Relaxed structures: TiRuRhAl

Biaxial strain was applied to TiRuRhAl in the (110) plane. Positive strain is tensile. The atoms and the rest of the lattice relaxed, so that the only stress is the imposed one.

TiRuRhAl (F-43m), relaxed in LDA (VASP):
{"group": "F-43m", "cell": {"a": 5.984}, "sites": [["Al", "4b", 0, 0, 0.5], ["Rh", "4d", 0.25, 0.25, 0.75], ["Ru", "4c", 0.25, 0.25, 0.25], ["Ti", "4a", 0, 0, 0]]}

TiRuRhAl (F-43m), relaxed in MS0 (VASP):
{"group": "F-43m", "cell": {"a": 6.043}, "sites": [["Al", "4b", 0, 0, 0.5], ["Rh", "4d", 0.25, 0.25, 0.75], ["Ru", "4c", 0.25, 0.25, 0.25], ["Ti", "4a", 0, 0, 0]]}

TiRuRhAl (F-43m), -2.4% biaxial strain in the (110) plane, relaxed in r2SCAN (VASP):
{"group": "Imm2", "cell": {"a": 4.176, "b": 4.351, "c": 5.906}, "sites": [["Al", "2a", 0, 0, 0.4998], ["Rh", "2b", 0, 0.5, 0.7504], ["Ru", "2b", 0, 0.5, 0.2503], ["Ti", "2a", 0, 0, 0.9995]]}

TiRuRhAl (F-43m), -2.4% biaxial strain in the (110) plane, relaxed in PBEsol (Quantum ESPRESSO):
{"group": "Imm2", "cell": {"a": 4.156, "b": 4.333, "c": 5.877}, "sites": [["Al", "2a", 0, 0, 0.5001], ["Rh", "2b", 0, 0.5, 0.2497], ["Ru", "2b", 0, 0.5, 0.7495], ["Ti", "2a", 0, 0, 0.0007]]}

TiRuRhAl (F-43m), -2.4% biaxial strain in the (110) plane, relaxed in LDA (VASP):
{"group": "Imm2", "cell": {"a": 4.13, "b": 4.31, "c": 5.841}, "sites": [["Al", "2a", 0, 0, 0.4998], ["Rh", "2b", 0, 0.5, 0.7503], ["Ru", "2b", 0, 0.5, 0.2505], ["Ti", "2a", 0, 0, 0.9993]]}

TiRuRhAl (F-43m), -2.4% biaxial strain in the (110) plane, relaxed in MS0 (VASP):
{"group": "Imm2", "cell": {"a": 4.17, "b": 4.339, "c": 5.898}, "sites": [["Al", "2a", 0, 0, 0.5002], ["Rh", "2b", 0, 0.5, 0.2496], ["Ru", "2b", 0, 0.5, 0.7499], ["Ti", "2a", 0, 0, 0.0003]]}

TiRuRhAl (F-43m), -2.4% biaxial strain in the (110) plane, relaxed in HSE06 (VASP):
{"group": "Imm2", "cell": {"a": 4.155, "b": 4.323, "c": 5.876}, "sites": [["Al", "2a", 0, 0, 0.5002], ["Rh", "2b", 0, 0.5, 0.2497], ["Ru", "2b", 0, 0.5, 0.7497], ["Ti", "2a", 0, 0, 0.0004]]}

TiRuRhAl (F-43m), -1.2% biaxial strain in the (110) plane, relaxed in r2SCAN (VASP):
{"group": "Imm2", "cell": {"a": 4.228, "b": 4.315, "c": 5.979}, "sites": [["Al", "2a", 0, 0, 0.4999], ["Rh", "2b", 0, 0.5, 0.7502], ["Ru", "2b", 0, 0.5, 0.2502], ["Ti", "2a", 0, 0, 0.9997]]}

TiRuRhAl (F-43m), -1.2% biaxial strain in the (110) plane, relaxed in MS0 (VASP):
{"group": "Imm2", "cell": {"a": 4.222, "b": 4.306, "c": 5.97}, "sites": [["Al", "2a", 0, 0, 0.4999], ["Rh", "2b", 0, 0.5, 0.7502], ["Ru", "2b", 0, 0.5, 0.25], ["Ti", "2a", 0, 0, 0.9999]]}

TiRuRhAl (F-43m), -1.2% biaxial strain in the (110) plane, relaxed in HSE06 (VASP):
{"group": "Imm2", "cell": {"a": 4.206, "b": 4.289, "c": 5.948}, "sites": [["Al", "2a", 0, 0, 0.4999], ["Rh", "2b", 0, 0.5, 0.7501], ["Ru", "2b", 0, 0.5, 0.2502], ["Ti", "2a", 0, 0, 0.9998]]}

TiRuRhAl (F-43m), +1.2% biaxial strain in the (110) plane, relaxed in r2SCAN (VASP):
{"group": "Imm2", "cell": {"a": 4.243, "b": 4.33, "c": 6.124}, "sites": [["Al", "2a", 0, 0, 0.5001], ["Rh", "2b", 0, 0.5, 0.2498], ["Ru", "2b", 0, 0.5, 0.7498], ["Ti", "2a", 0, 0, 0.0003]]}

TiRuRhAl (F-43m), +1.2% biaxial strain in the (110) plane, relaxed in PBEsol (Quantum ESPRESSO):
{"group": "Imm2", "cell": {"a": 4.221, "b": 4.309, "c": 6.094}, "sites": [["Al", "2a", 0, 0, 0.5001], ["Rh", "2b", 0, 0.5, 0.2499], ["Ru", "2b", 0, 0.5, 0.7497], ["Ti", "2a", 0, 0, 0.0004]]}

TiRuRhAl (F-43m), +1.2% biaxial strain in the (110) plane, relaxed in LDA (VASP):
{"group": "Imm2", "cell": {"a": 4.193, "b": 4.283, "c": 6.056}, "sites": [["Al", "2a", 0, 0, 0.5001], ["Rh", "2b", 0, 0.5, 0.2499], ["Ru", "2b", 0, 0.5, 0.7497], ["Ti", "2a", 0, 0, 0.0004]]}

TiRuRhAl (F-43m), +1.2% biaxial strain in the (110) plane, relaxed in MS0 (VASP):
{"group": "Imm2", "cell": {"a": 4.24, "b": 4.324, "c": 6.115}, "sites": [["Al", "2a", 0, 0, 0.4999], ["Rh", "2b", 0, 0.5, 0.7502], ["Ru", "2b", 0, 0.5, 0.2501], ["Ti", "2a", 0, 0, 0.9998]]}

TiRuRhAl (F-43m), +1.2% biaxial strain in the (110) plane, relaxed in HSE06 (VASP):
{"group": "Imm2", "cell": {"a": 4.225, "b": 4.308, "c": 6.093}, "sites": [["Al", "2a", 0, 0, 0.4999], ["Rh", "2b", 0, 0.5, 0.7501], ["Ru", "2b", 0, 0.5, 0.2502], ["Ti", "2a", 0, 0, 0.9998]]}

TiRuRhAl (F-43m), +2.4% biaxial strain in the (110) plane, relaxed in r2SCAN (VASP):
{"group": "Imm2", "cell": {"a": 4.208, "b": 4.382, "c": 6.197}, "sites": [["Al", "2a", 0, 0, 0.5002], ["Rh", "2b", 0, 0.5, 0.2497], ["Ru", "2b", 0, 0.5, 0.7495], ["Ti", "2a", 0, 0, 0.0006]]}

TiRuRhAl (F-43m), +2.4% biaxial strain in the (110) plane, relaxed in PBEsol (Quantum ESPRESSO):
{"group": "Imm2", "cell": {"a": 4.183, "b": 4.36, "c": 6.166}, "sites": [["Al", "2a", 0, 0, 0.4999], ["Rh", "2b", 0, 0.5, 0.7502], ["Ru", "2b", 0, 0.5, 0.2507], ["Ti", "2a", 0, 0, 0.9992]]}

TiRuRhAl (F-43m), +2.4% biaxial strain in the (110) plane, relaxed in LDA (VASP):
{"group": "Imm2", "cell": {"a": 4.154, "b": 4.333, "c": 6.128}, "sites": [["Al", "2a", 0, 0, 0.4999], ["Rh", "2b", 0, 0.5, 0.7502], ["Ru", "2b", 0, 0.5, 0.2507], ["Ti", "2a", 0, 0, 0.9992]]}

TiRuRhAl (F-43m), +2.4% biaxial strain in the (110) plane, relaxed in MS0 (VASP):
{"group": "Imm2", "cell": {"a": 4.206, "b": 4.376, "c": 6.188}, "sites": [["Al", "2a", 0, 0, 0.4997], ["Rh", "2b", 0, 0.5, 0.7504], ["Ru", "2b", 0, 0.5, 0.2502], ["Ti", "2a", 0, 0, 0.9997]]}

TiRuRhAl (F-43m), +2.4% biaxial strain in the (110) plane, relaxed in HSE06 (VASP):
{"group": "Imm2", "cell": {"a": 4.193, "b": 4.359, "c": 6.165}, "sites": [["Al", "2a", 0, 0, 0.5002], ["Rh", "2b", 0, 0.5, 0.2498], ["Ru", "2b", 0, 0.5, 0.7495], ["Ti", "2a", 0, 0, 0.0005]]}

TiRuRhAl (F-43m), +2.4% biaxial strain in the (110) plane, other dimensions held, relaxed in r2SCAN (VASP):
{"group": "Imm2", "cell": {"a": 4.279, "b": 4.382, "c": 6.197}, "sites": [["Al", "2a", 0, 0, 0.5001], ["Rh", "2b", 0, 0.5, 0.2498], ["Ru", "2b", 0, 0.5, 0.7497], ["Ti", "2a", 0, 0, 0.0004]]}

TiRuRhAl (F-43m), +2.4% biaxial strain in the (110) plane, other dimensions held, relaxed in PBEsol (Quantum ESPRESSO):
{"group": "Imm2", "cell": {"a": 4.258, "b": 4.36, "c": 6.166}, "sites": [["Al", "2a", 0, 0, 0.4999], ["Rh", "2b", 0, 0.5, 0.7501], ["Ru", "2b", 0, 0.5, 0.2504], ["Ti", "2a", 0, 0, 0.9995]]}

TiRuRhAl (F-43m), +2.4% biaxial strain in the (110) plane, other dimensions held, relaxed in LDA (VASP):
{"group": "Imm2", "cell": {"a": 4.232, "b": 4.333, "c": 6.128}, "sites": [["Al", "2a", 0, 0, 0.4999], ["Rh", "2b", 0, 0.5, 0.7501], ["Ru", "2b", 0, 0.5, 0.2504], ["Ti", "2a", 0, 0, 0.9995]]}

TiRuRhAl (F-43m), +2.4% biaxial strain in the (110) plane, other dimensions held, relaxed in MS0 (VASP):
{"group": "Imm2", "cell": {"a": 4.273, "b": 4.376, "c": 6.188}, "sites": [["Al", "2a", 0, 0, 0.4998], ["Rh", "2b", 0, 0.5, 0.7502], ["Ru", "2b", 0, 0.5, 0.2501], ["Ti", "2a", 0, 0, 0.9998]]}

TiRuRhAl (F-43m), +2.4% biaxial strain in the (110) plane, other dimensions held, relaxed in HSE06 (VASP):
{"group": "Imm2", "cell": {"a": 4.257, "b": 4.359, "c": 6.165}, "sites": [["Al", "2a", 0, 0, 0.5001], ["Rh", "2b", 0, 0.5, 0.2499], ["Ru", "2b", 0, 0.5, 0.7497], ["Ti", "2a", 0, 0, 0.0003]]}
